Relaxed structures: Ta5N6

In Ta5N6, every N atom was replaced by C or P. Each began in the structure of Ta5N6, and the atoms and the lattice relaxed within its symmetry.

Ta5C6 (P63/mcm), held on the lattice of Ta5N6, relaxed in PBEsol (VASP):
{"group": "P6_3/mcm", "cell": {"a": 5.171, "c": 10.353}, "sites": [["C", "12k", 0, 0.3334, 0.6244], ["Ta", "4d", "1/3", "2/3", 0], ["Ta", "6g", 0, 0.3248, 0.25]]}
